Relaxed structures: RuSe2

Films of RuSe2 with (100) faces were cut to different thicknesses. Each has the bulk's composition, and bare surfaces. The in-plane lattice was held at the bulk's, and all atoms relaxed.

The (100) surface of RuSe2 (Pnnm), 4.9 Å film, relaxed in PBE (GPAW):
6
Lattice="6.0118 0 0 0 3.7874 0 0 0 17.5422" pbc="T T F"
Se 0.842 1.894 6.564
Ru 2.913 1.894 7.688
Se 5.263 1.894 8.546
Se 2.257 0 8.996
Ru 5.919 0 9.854
Se 3.848 0 10.978

The (100) surface of RuSe2 (Pnnm), 7.4 Å film, relaxed in PBE (GPAW):
9
Lattice="6.0118 0 0 0 3.7874 0 0 0 20.0013" pbc="T T F"
Se 0.778 1.894 6.554
Ru 2.889 1.894 7.687
Se 5.246 1.894 8.52
Se 2.218 0 8.928
Ru 0 0 10.001
Se 3.794 0 11.073
Se 0.765 1.894 11.482
Ru 3.122 1.894 12.314
Se 5.234 1.894 13.448

The (100) surface of RuSe2 (Pnnm), 9.8 Å film, relaxed in PBE (GPAW):
12
Lattice="6.0118 0 0 0 3.7874 0 0 0 22.4605" pbc="T T F"
Se 0.783 1.894 6.568
Ru 2.904 1.894 7.678
Se 5.252 1.894 8.51
Se 2.256 0 8.915
Ru 0.024 0 10.038
Se 3.811 0 11.057
Se 0.805 1.894 11.404
Ru 3.03 1.894 12.422
Se 5.262 1.894 13.545
Se 2.246 0 13.95
Ru 5.909 0 14.783
Se 3.789 0 15.892

The (100) surface of RuSe2 (Pnnm), 12.3 Å film, relaxed in PBE (GPAW):
15
Lattice="6.0118 0 0 0 3.7874 0 0 0 24.9197" pbc="T T F"
Se 0.777 1.894 6.564
Ru 2.896 1.894 7.683
Se 5.244 1.894 8.5
Se 2.244 0 8.919
Ru 0.018 0 10.026
Se 3.799 0 11.047
Se 0.769 1.894 11.403
Ru 3.006 1.894 12.46
Se 5.243 1.894 13.517
Se 2.213 0 13.872
Ru 5.994 0 14.894
Se 3.768 0 16.001
Se 0.767 1.894 16.42
Ru 3.116 1.894 17.237
Se 5.235 1.894 18.356
